Computed properties of KGaH2 (Cmcm)

The starting structure is a calculated one from the Materials Cloud three-dimensional crystals database, as copied in the data set Massive Atomic Diversity. Relaxed with PBEsol (GPAW) in place of PBEsol (our DFT code), this cell has a mean distance from Ga to its 2 nearest neighbours of 1.68 Å in place of 1.65 Å, so its geometry is uncertain.

We optimised the atoms and lattice with plane-wave HSE06 in our DFT code, keeping the symmetry. For comparison we relaxed it with r2SCAN (our DFT code), the machine-learned potential MACE-MPA-0 and rSCAN (VASP).

Computing times, on virtual CPUs of a shared AMD EPYC server
Method | k-points | One run
HSE06 (our DFT code) | 5×5×6 | 43 s on 2 CPUs
r2SCAN (our DFT code) | 5×5×6 | 28 s on 1 CPU
rSCAN (VASP) | 5×5×6 | not given
PBEsol0 (our DFT code) | 3×3×4 | 31 s on 1 CPU
MACE-MPA-0 | n/a | under 1 s on 1 CPU
One run is the wall time to compute the 8-atom cell from scratch, at fixed geometry with those k-points, plus any analysis of its bands, orbitals and charges, which differs between methods. Semilocal runs correct the energies, forces and stresses of PBEsol0 (our DFT code) for a coarse k-mesh, and a single run's time leaves them out.

Orthorhombic, Cmcm (No. 63), with a = 5.439 Å, b = 12.012 Å, c = 4.535 Å
H 8g (0.271, 0.1394, 1/4)
K 4c (0, 0.1505, 3/4)
Ga 4c (0, 0.5488, 1/4)

K has 6 H at 2.71 to 2.81 Å.

At 0 K, HSE06 finds no imaginary vibration at the zone centre.

Property | Method and value
Band gap (eV) | HSE06 gives 1.73, r2SCAN gives 1.45, rSCAN gives 1.42
Formation energy (eV/atom) | HSE06 gives −0.255, r2SCAN gives −0.305, MACE-MPA-0 gives −0.282, rSCAN gives −0.302
Volume per atom (Å³) | HSE06 gives 18.52, r2SCAN gives 17.99, MACE-MPA-0 gives 18.69, rSCAN gives 18.04
Bulk modulus (GPa) | MACE-MPA-0 gives 19
Harmonic-mean electron mass (m_e) | r2SCAN gives 0.144, rSCAN gives 0.141
Shear modulus (GPa) | MACE-MPA-0 gives 11
Debye temperature from elasticity (K) | MACE-MPA-0 gives 268

In HSE06 the gap is nearly direct. The hybrid PBEsol0 in our DFT code disagrees on the band gap, giving 2.51 eV. Local-orbital LDA in the program SIESTA disagrees on the volume per atom, giving 16.39 Å³.